Relaxed structures: FeCo2Ge

In FeCo2Ge, every Fe atom was replaced by Zn or Mo. Each began in the structure of FeCo2Ge, and the atoms and the lattice relaxed within its symmetry.

MoCo2Ge (Fm-3m), spin-polarized, unstable to distortion according to a learned potential, relaxed in PBE (GPAW) (doubtful):
{"group": "Fm-3m", "cell": {"a": 5.906}, "sites": [["Co", "8c", 0.25, 0.25, 0.25], ["Ge", "4b", 0, 0, 0.5], ["Mo", "4a", 0, 0, 0]]}

MoCo2Ge (Fm-3m), spin-polarized, unstable to distortion according to a learned potential, relaxed in r2SCAN (VASP) (doubtful):
{"group": "Fm-3m", "cell": {"a": 5.877}, "sites": [["Co", "8c", 0.25, 0.25, 0.25], ["Ge", "4b", 0, 0, 0.5], ["Mo", "4a", 0, 0, 0]]}

ZnCo2Ge (Fm-3m), held on the lattice of FeCo2Ge, spin-polarized, relaxed in r2SCAN (VASP) (doubtful):
{"group": "Fm-3m", "cell": {"a": 5.706}, "sites": [["Co", "8c", 0.25, 0.25, 0.25], ["Ge", "4b", 0, 0, 0.5], ["Zn", "4a", 0, 0, 0]]}
